Relaxed structures: MnFeAl2

The outermost plane of Fe on both faces of a (110) film of MnFeAl2 was replaced by Cr, Co or Ru. The film has 16 atoms in its cell. They relaxed, at the in-plane lattice that an earlier step gave it.

A (110) film of MnFeAl2, about 8 Å thick, spin-polarized, relaxed in PBEsol:
16
Lattice="5.834 0 0 0 4.0615 0 0 0 19.1662" pbc="T T F"
Al 0.029 3.15 6.287
Al 2.888 3.15 6.287
Mn 4.375 1.117 6.625
Fe 1.458 1.103 6.685
Mn 1.458 2.8 8.383
Fe 4.375 2.81 8.431
Al 2.93 0.773 8.679
Al 5.821 0.773 8.679
Al 0.013 2.846 10.487
Al 2.904 2.846 10.487
Fe 1.458 0.809 10.735
Mn 4.375 0.82 10.783
Mn 1.458 2.502 12.541
Fe 4.375 2.516 12.481
Al 2.946 0.469 12.879
Al 5.805 0.469 12.879

A (110) film of MnFeAl2, about 8 Å thick, spin-polarized, relaxed in r2SCAN (doubtful):
16
Lattice="5.834 0 0 0 4.0615 0 0 0 19.1662" pbc="T T F"
Al 0.048 2.825 5.932
Al 2.869 2.825 5.932
Mn 4.375 0.794 6.502
Fe 1.458 0.794 6.552
Mn 1.458 2.824 8.184
Fe 4.375 2.825 8.177
Al 2.933 0.794 8.703
Al 5.818 0.794 8.703
Al 0.016 2.825 10.463
Al 2.901 2.825 10.463
Fe 1.458 0.794 10.989
Mn 4.375 0.795 10.982
Fe 4.375 2.825 12.614
Mn 1.458 2.825 12.664
Al 2.965 0.794 13.234
Al 5.786 0.794 13.234

A (110) film of MnFeAl2, about 8 Å thick, with Cr for the outermost Fe, spin-polarized, relaxed in PBEsol:
16
Lattice="5.834 0 0 0 4.0615 0 0 0 19.5918" pbc="T T F"
Al 2.956 3.368 6.519
Al 5.795 3.368 6.519
Mn 4.375 1.314 6.844
Cr 1.458 1.371 6.963
Mn 1.458 2.733 8.5
Fe 4.375 2.798 8.667
Al 2.97 0.759 8.926
Al 5.781 0.759 8.926
Al 0.053 2.86 10.665
Al 2.864 2.86 10.665
Fe 1.458 0.821 10.925
Mn 4.375 0.886 11.092
Cr 4.375 2.248 12.628
Mn 1.458 2.306 12.748
Al 0.039 0.251 13.072
Al 2.878 0.251 13.072

A (110) film of MnFeAl2, about 8 Å thick, with Co for the outermost Fe, spin-polarized, relaxed in PBEsol:
16
Lattice="5.834 0 0 0 4.0615 0 0 0 19.5918" pbc="T T F"
Al 0.064 3.153 6.53
Al 2.853 3.153 6.53
Mn 4.375 1.132 6.833
Co 1.458 1.105 6.932
Mn 1.458 2.799 8.644
Fe 4.375 2.825 8.663
Al 2.929 0.781 8.871
Al 5.822 0.781 8.871
Al 0.012 2.838 10.72
Al 2.905 2.838 10.72
Fe 1.458 0.794 10.928
Mn 4.375 0.82 10.948
Co 4.375 2.514 12.66
Mn 1.458 2.487 12.759
Al 2.981 0.466 13.062
Al 5.77 0.466 13.062

A (110) film of MnFeAl2, about 8 Å thick, with Co for the outermost Fe, spin-polarized, relaxed in r2SCAN (doubtful):
16
Lattice="5.834 0 0 0 4.0615 0 0 0 19.5918" pbc="T T F"
Al 0.118 3.185 6.362
Al 2.799 3.185 6.362
Mn 4.375 1.131 6.643
Co 1.458 1.159 6.818
Mn 1.458 2.944 8.637
Fe 4.375 2.937 8.641
Al 2.927 0.892 8.782
Al 5.824 0.892 8.782
Al 0.01 2.727 10.81
Al 2.907 2.727 10.81
Fe 1.458 0.682 10.951
Mn 4.375 0.675 10.955
Co 4.375 2.46 12.774
Mn 1.458 2.488 12.949
Al 3.035 0.434 13.23
Al 5.716 0.434 13.23

A (110) film of MnFeAl2, about 8 Å thick, with Ru for the outermost Fe, spin-polarized, relaxed in PBEsol:
16
Lattice="5.834 0 0 0 4.0615 0 0 0 19.5918" pbc="T T F"
Al 0.005 3.02 6.428
Al 2.912 3.02 6.428
Ru 1.458 0.976 6.82
Mn 4.375 0.997 6.843
Mn 1.458 2.824 8.609
Fe 4.375 2.818 8.651
Al 2.931 0.784 8.885
Al 5.82 0.784 8.885
Al 0.014 2.835 10.707
Al 2.903 2.835 10.707
Fe 1.458 0.801 10.941
Mn 4.375 0.795 10.982
Mn 1.458 2.622 12.749
Ru 4.375 2.643 12.772
Al 2.922 0.599 13.164
Al 5.829 0.599 13.164

A (110) film of MnFeAl2, about 8 Å thick, with Ru for the outermost Fe, spin-polarized, relaxed in r2SCAN (doubtful):
16
Lattice="5.834 0 0 0 4.0615 0 0 0 19.5918" pbc="T T F"
Al 0.066 2.824 6.227
Al 2.851 2.824 6.227
Ru 1.458 0.793 6.73
Mn 4.375 0.794 6.73
Mn 1.458 2.825 8.511
Fe 4.375 2.825 8.5
Al 2.922 0.794 8.882
Al 5.829 0.794 8.882
Al 0.005 2.825 10.71
Al 2.912 2.825 10.71
Fe 1.458 0.794 11.092
Mn 4.375 0.794 11.081
Mn 1.458 2.826 12.862
Ru 4.375 2.826 12.862
Al 2.983 0.795 13.365
Al 5.768 0.795 13.365
